Relaxed structures: CoIr2Si6

In CoIr2Si6, one Si atom in 24 (next to 4 Ir and 6 Si) was replaced by Ga or As. All runs used one cell of 36 atoms, in which the atoms and the lattice relaxed.

Ga substituting for Si (next to 4 Ir and 6 Si) in CoIr2Si6 (P-3m1), 1 in 24, relaxed in PBE (VASP):
{"group": "P3m1", "cell": {"a": 7.777, "c": 10.123}, "sites": [["Co", "1b", "1/3", "2/3", 0.9956], ["Co", "3d", 0.3345, 0.1673, 0.0015], ["Ga", "1a", 0, 0, 0.4281], ["Ir", "1a", 0, 0, 0.6836], ["Ir", "1c", "2/3", "1/3", 0.3307], ["Ir", "3d", 0.172, 0.3439, 0.3215], ["Ir", "3d", 0.5004, 0.0009, 0.6726], ["Si", "1a", 0, 0, 0.9275], ["Si", "1b", "1/3", "2/3", 0.2176], ["Si", "1b", "1/3", "2/3", 0.7723], ["Si", "1c", "2/3", "1/3", 0.0793], ["Si", "1c", "2/3", "1/3", 0.574], ["Si", "3d", 0.0005, 0.5002, 0.4276], ["Si", "3d", 0.1668, 0.3335, 0.5737], ["Si", "3d", 0.167, 0.334, 0.0739], ["Si", "3d", 0.3332, 0.1666, 0.2264], ["Si", "3d", 0.3347, 0.1673, 0.7766], ["Si", "3d", 0.5007, 0.0013, 0.9234]]}

As substituting for Si (next to 4 Ir and 6 Si) in CoIr2Si6 (P-3m1), 1 in 24, relaxed in PBE (VASP):
{"group": "P3m1", "cell": {"a": 7.914, "c": 9.837}, "sites": [["As", "1a", 0, 0, 0.4198], ["Co", "1b", "1/3", "2/3", 0.9961], ["Co", "3d", 0.3345, 0.1673, 0.0005], ["Ir", "1a", 0, 0, 0.6809], ["Ir", "1c", "2/3", "1/3", 0.331], ["Ir", "3d", 0.1703, 0.3405, 0.3232], ["Ir", "3d", 0.5013, 0.0025, 0.6728], ["Si", "1a", 0, 0, 0.9306], ["Si", "1b", "1/3", "2/3", 0.2298], ["Si", "1b", "1/3", "2/3", 0.7642], ["Si", "1c", "2/3", "1/3", 0.0726], ["Si", "1c", "2/3", "1/3", 0.5812], ["Si", "3d", 0.0007, 0.5003, 0.4197], ["Si", "3d", 0.1674, 0.3348, 0.0703], ["Si", "3d", 0.1691, 0.3382, 0.5839], ["Si", "3d", 0.3338, 0.1669, 0.768], ["Si", "3d", 0.3375, 0.1687, 0.2316], ["Si", "3d", 0.5004, 0.0007, 0.9279]]}
